Relaxed structures: Cd4Se3Te

The amount of Al in Cd4Se3Te was varied, by putting it in place of one Cd atom (next to 4 Se) in cells of 32, 16 and 8 atoms. In each cell the atoms and the lattice relaxed.

Al substituting for Cd (next to 4 Se) in Cd4Se3Te (Pmm2), 6.25% Al, relaxed in r2SCAN (VASP):
{"group": "Fmm2", "cell": {"a": 17.643, "b": 17.703, "c": 12.383}, "sites": [["Al", "4a", 0, 0, 0.6225], ["Cd", "4a", 0, 0, 0.1196], ["Cd", "8b", 0.25, 0.25, 0.1404], ["Cd", "8c", 0, 0.2479, 0.6221], ["Cd", "8d", 0.2484, 0, 0.6356], ["Cd", "16e", 0.1171, 0.1258, 0.8679], ["Cd", "16e", 0.1194, 0.1223, 0.3721], ["Se", "8c", 0, 0.1138, 0.5109], ["Se", "8c", 0, 0.1266, 0.0012], ["Se", "8d", 0.111, 0, 0.7398], ["Se", "8d", 0.1222, 0, 0.2482], ["Se", "16e", 0.1203, 0.2481, 0.2518], ["Te", "16e", 0.2485, 0.1254, 0.9985]]}

Al substituting for Cd (next to 4 Se) in Cd4Se3Te (Pmm2), 6.25% Al, relaxed in PBEsol (VASP):
{"group": "Fmm2", "cell": {"a": 17.489, "b": 17.551, "c": 12.298}, "sites": [["Al", "4a", 0, 0, 0.6223], ["Cd", "4a", 0, 0, 0.1198], ["Cd", "8b", 0.25, 0.25, 0.1399], ["Cd", "8c", 0, 0.2481, 0.6222], ["Cd", "8d", 0.2483, 0, 0.6355], ["Cd", "16e", 0.1173, 0.1258, 0.8682], ["Cd", "16e", 0.1196, 0.1224, 0.3721], ["Se", "8c", 0, 0.1152, 0.5096], ["Se", "8c", 0, 0.1265, 0.0013], ["Se", "8d", 0.1122, 0, 0.7411], ["Se", "8d", 0.1223, 0, 0.2481], ["Se", "16e", 0.1205, 0.2481, 0.2517], ["Te", "16e", 0.2485, 0.1254, 0.9986]]}

Al substituting for Cd (next to 4 Se) in Cd4Se3Te (Pmm2), 12.5% Al, relaxed in r2SCAN (VASP):
16
Lattice="-4.4168 0 -6.146 4.4168 0 -6.146 0 -8.8766 0" pbc="T T T"
Cd -0.031 -6.8 -12.234
Cd -0.031 -2.077 -12.234
Cd -2.208 0 -9.161
Se 0.187 0 -7.825
Te -0.002 -4.438 -7.632
Cd 0.031 -6.8 -6.088
Cd 0.031 -2.077 -6.088
Se 2.208 -6.726 -4.572
Se 2.208 -2.151 -4.572
Se -2.208 -6.908 -4.534
Se -2.208 -1.969 -4.534
Cd -2.208 -4.438 -3.254
Cd 2.208 -4.438 -3.212
Al -2.208 0 -3.085
Se -0.187 0 -1.679
Te 0.002 -4.438 -1.486

Al substituting for Cd (next to 4 Se) in Cd4Se3Te (Pmm2), 12.5% Al, relaxed in PBEsol (VASP):
16
Lattice="-4.3634 0 -6.1013 4.3634 0 -6.1013 0 -8.8297 0" pbc="T T T"
Cd -0.031 -6.757 -12.153
Cd -0.031 -2.072 -12.153
Cd -2.182 0 -9.12
Se 0.156 0 -7.749
Te -0.009 -4.415 -7.571
Cd 0.031 -6.757 -6.051
Cd 0.031 -2.072 -6.051
Se -2.182 -6.845 -4.501
Se 2.182 -6.684 -4.539
Se 2.182 -2.145 -4.539
Se -2.182 -1.985 -4.501
Cd -2.182 -4.415 -3.216
Cd 2.182 -4.415 -3.199
Al -2.182 0 -3.06
Se -0.156 0 -1.648
Te 0.009 -4.415 -1.47

Al substituting for Cd (next to 4 Se) in Cd4Se3Te (Pmm2), 25% Al, spin-polarized, relaxed in r2SCAN (VASP):
8
Lattice="-4.6326 0 0 0 0 -5.8591 0 -8.6126 0" pbc="T T T"
Cd 0 -6.696 -5.764
Cd 0 -1.916 -5.764
Se -2.316 -6.684 -4.364
Se -2.316 -1.928 -4.364
Cd -2.316 -4.306 -3.024
Al -2.316 0 -2.807
Se 0 0 -1.799
Te 0 -4.306 -1.409

Al substituting for Cd (next to 4 Se) in Cd4Se3Te (Pmm2), 25% Al, spin-polarized, relaxed in PBEsol (VASP):
8
Lattice="-4.5546 0 0 0 0 -5.9234 0 -8.5375 0" pbc="T T T"
Cd 0 -6.625 -5.83
Cd 0 -1.913 -5.83
Se -2.277 -6.603 -4.414
Se -2.277 -1.934 -4.414
Cd -2.277 -4.269 -3.043
Al -2.277 0 -2.874
Se 0 0 -1.79
Te 0 -4.269 -1.421
